Relaxed structures: Ga2AlP3

In Ga2AlP3, every P atom was replaced by As or Sb. Each began in the structure of Ga2AlP3, and the atoms and the lattice relaxed within its symmetry.

Ga2AlSb3 (P3m1), relaxed in LDA (VASP):
{"group": "P3m1", "cell": {"a": 4.302, "c": 10.534}, "sites": [["Al", "1a", 0, 0, 0.3331], ["Ga", "1b", "1/3", "2/3", 0.9988], ["Ga", "1c", "2/3", "1/3", 0.6679], ["Sb", "1a", 0, 0, 0.5852], ["Sb", "1b", "1/3", "2/3", 0.2483], ["Sb", "1c", "2/3", "1/3", 0.9167]]}

Ga2AlAs3 (P3m1), held on the lattice of Ga2AlP3, relaxed in LDA (VASP):
{"group": "P3m1", "cell": {"a": 3.827, "c": 9.373}, "sites": [["Al", "1a", 0, 0, 0.3331], ["As", "1a", 0, 0, 0.584], ["As", "1b", "1/3", "2/3", 0.2494], ["As", "1c", "2/3", "1/3", 0.9167], ["Ga", "1b", "1/3", "2/3", 0.9994], ["Ga", "1c", "2/3", "1/3", 0.6673]]}
